Monoclinic KZrSbO5 from first principles

KZrSbO5 was modelled from AgZrPO5 (C2/c) by replacing Ag by K, then replacing P by Sb.

How was it computed?
We optimised the atoms and lattice with plane-wave r2SCAN in our DFT code, keeping the symmetry. We then ran the hybrid HSE06 (our DFT code) on the result. For comparison we relaxed it with PBEsol (our DFT code).

Computing times, on virtual CPUs of a shared AMD EPYC server
Method | k-points | One run
r2SCAN (our DFT code) | 5×5×4 | 85 s on 1 CPU
PBEsol (our DFT code) | 5×5×4 | 47 s on 1 CPU
r2SCAN+D3(BJ)-ATM (our DFT code) | 5×5×4 | 70 s on 2 CPUs
HSE06 (our DFT code) | 3×3×2 | 60 s on 1 CPU
DD-RSH-CAM (our DFT code) | 3×3×2 | 90 s on 1 CPU
HSE06+BSE (VASP) | 5×5×4 | not given
One run is the wall time to compute the 16-atom cell from scratch, at fixed geometry with those k-points, plus any analysis of its bands, orbitals and charges, which differs between methods. One run of DD-RSH-CAM (our DFT code) leaves out the run for its permittivity. The time of a method with +BSE in its name includes its semilocal bands and screening, but not the run whose gap it borrows.

Spin-orbit coupling is left out of the properties listed below, though the crystal holds Sb.

Where are the atoms?
data_KZrSbO5
_symmetry_space_group_name_H-M 'C2/c'
_symmetry_Int_Tables_number 15
_cell_length_a 7.331
_cell_length_b 9.758
_cell_length_c 7.765
_cell_angle_alpha 90
_cell_angle_beta 114.2
_cell_angle_gamma 90
loop_
_atom_site_label
_atom_site_fract_x
_atom_site_fract_y
_atom_site_fract_z
O1 0 0.0559 0.75
O2 0.0956 0.2042 0.1049
O3 0.3026 0.071 0.5836
Sb1 0 0.3126 0.25
Zr1 0 0 0
K1 0 0.6755 0.25

K has 7 O at 2.62 to 2.83 Å; Zr has 6 O at 2.02 to 2.16 Å; Sb has 4 O at 1.88 Å.

What does the calculation predict?
Band gap (eV): r2SCAN gives 2.50, HSE06 gives 3.65, PBEsol gives 1.81
Formation energy (eV/atom): r2SCAN gives −2.369, PBEsol gives −2.203
Volume per atom (Å³): r2SCAN gives 15.83, PBEsol gives 15.75
Mean static permittivity: r2SCAN gives 16.2, PBEsol gives 18.6
Bulk modulus (GPa): PBEsol gives 70
Harmonic-mean electron mass (m_e): r2SCAN gives 0.521, PBEsol gives 0.495

In r2SCAN the gap is direct; the valence edge is mainly O p. The hybrid DD-RSH-CAM in our DFT code disagrees on the band gap, giving 5.50 eV. Excitons were added by the Bethe-Salpeter equation (HSE06+BSE, in VASP), on r2SCAN bands moved rigidly to the gap of HSE06. The equation's k-mesh and limited bands can put its refractive index 5% off, or 10% near the absorption edge. HSE06's gap is often 1 to 3 eV too narrow in a wide-gap crystal, and about 1 eV in a thin film, which puts the excitons too low by as much, and an index up to 15% too high. In HSE06+BSE, the mean refractive index at 589 nm is 1.99.

What is known of its stability?
At 0 K, r2SCAN finds no imaginary vibration at the zone centre.